Co4InO8 (F-43m)

The starting structure is a calculated one, made by putting other elements into a structure from the Materials Project or the Crystallography Open Database and relaxing it with the learned potential PET-OMat.

How was it computed?
r2SCAN: meta-GGA DFT (our DFT code), gave the structure
HSE06: hybrid DFT (our DFT code), at the r2SCAN geometry
PBEsol: plane-wave DFT (our DFT code), relaxed for itself

Computing times, on virtual CPUs of a shared AMD EPYC server
Method | k-points | One run
r2SCAN (our DFT code) | 7×7×7 | 1.8 min on 1 CPU
r2SCAN (VASP) | 7×7×7 | not given
PBEsol (our DFT code) | 7×7×7 | 67 s on 1 CPU
r2SCAN (our DFT code, second run) | 7×7×7 | 80 s on 1 CPU
HSE12 (our DFT code) | 4×4×4 | 2.7 min on 2 CPUs
HSE06 (our DFT code) | 7×7×7 | 98 s on 16 CPUs
HSE06 (VASP) | 4×4×4 | not given
One run is the wall time to compute the 13-atom cell from scratch, at fixed geometry with those k-points, plus any analysis of its bands, orbitals and charges, which differs between methods.

HSE06 tends to make a metal's bands too wide and its moments too large, so a GGA is often nearer to measurement. The density of states is a broadened average over interpolated bands, and can be 20% or more from the value at the Fermi level itself. The spins were started parallel, and another order may lie lower. A review of the runs doubts the band gap, density of states and formation energy from HSE06 (our DFT code), HSE12 (our DFT code) and HSE06 (VASP), as the run may have ended in a false, metastable or unconverged electronic or spin state.

What does the calculation predict?
Formation energy (eV/atom): r2SCAN gives −1.320, PBEsol gives −1.148
Spin moment per atom (μB): r2SCAN gives 0.08, HSE06 gives 0.08, PBEsol gives 0.08
Volume per atom (Å³): r2SCAN gives 10.40, PBEsol gives 10.38
Bulk modulus (GPa): PBEsol gives 162
Density of states within 0.4 eV of E_F (states/eV per atom): r2SCAN gives 0.74, HSE06 gives 0.32, PBEsol gives 0.86
Shear modulus (GPa): PBEsol gives 48

It has no band gap in r2SCAN, and the states at the Fermi level are mainly Co d. It has none in HSE06 either.

What is known of its stability?
At 0 K, PBEsol finds no imaginary vibration at the zone centre.

Where are the atoms?
The crystal is cubic (F-43m). Its primitive cell in POSCAR format:
Co4InO8
1.0
0 4.0739 4.0739
4.0739 0 4.0739
4.0739 4.0739 0
O Co In
8 4 1
Direct
0.8571 0.4287 0.8571
0.8571 0.8571 0.4287
0.8571 0.8571 0.8571
0.4287 0.8571 0.8571
0.3931 0.8208 0.3931
0.3931 0.3931 0.8208
0.3931 0.3931 0.3931
0.8208 0.3931 0.3931
0.6213 0.1362 0.6213
0.6213 0.6213 0.1362
0.6213 0.6213 0.6213
0.1362 0.6213 0.6213
0 0 0